Relaxed structures: PtSSe

Sheets with different numbers of (0001) layers were taken from layered PtSSe, stacked as in the bulk. Each sheet stands free in vacuum, and its atoms and in-plane lattice relaxed.

PtSSe (P3m1), relaxed in PBE+D3(BJ):
{"group": "P3m1", "cell": {"a": 3.679, "c": 4.705}, "sites": [["Pt", "1c", "2/3", "1/3", 0.0387], ["S", "1a", 0, 0, 0.2893], ["Se", "1b", "1/3", "2/3", 0.7602]]}

A sheet of PtSSe (P3m1), 1 layer, relaxed in PBE+D3(BJ):
3
Lattice="3.6219 0 0 -1.8109 3.1366 0 0 0 15.491" pbc="T T F"
S 0 0 6.46
Pt 1.811 1.046 7.679
Se 0 2.091 9.033

A sheet of PtSSe (P3m1), 2 layers, relaxed in PBE+D3(BJ):
6
Lattice="3.6464 0 0 -1.8232 3.1579 0 0 0 20.2005" pbc="T T F"
S 0 0 6.401
Pt 1.823 1.053 7.617
Se 0 2.105 8.932
S 0 0 11.263
Pt 1.823 1.053 12.453
Se 0 2.105 13.804

A sheet of PtSSe (P3m1), 3 layers, relaxed in PBE+D3(BJ):
9
Lattice="3.6567 0 0 -1.8284 3.1668 0 0 0 24.91" pbc="T T F"
S 0 0 6.394
Pt 1.828 1.056 7.605
Se 0 2.111 8.912
S 0 0 11.194
Pt 1.828 1.056 12.385
Se 0 2.111 13.708
S 0 0 15.995
Pt 1.828 1.056 17.178
Se 0 2.111 18.527

A sheet of PtSSe (P3m1), 5 layers, relaxed in PBE+D3(BJ):
15
Lattice="3.6659 0 0 -1.8329 3.1747 0 0 0 34.3291" pbc="T T F"
S 0 0 6.399
Pt 1.833 1.058 7.605
Se 0 2.117 8.905
S 0 0 11.166
Pt 1.833 1.058 12.351
Se 0 2.117 13.667
S 0 0 15.906
Pt 1.833 1.058 17.092
Se 0 2.117 18.41
S 0 0 20.652
Pt 1.833 1.058 21.838
Se 0 2.117 23.158
S 0 0 25.43
Pt 1.833 1.058 26.609
Se 0 2.117 27.953
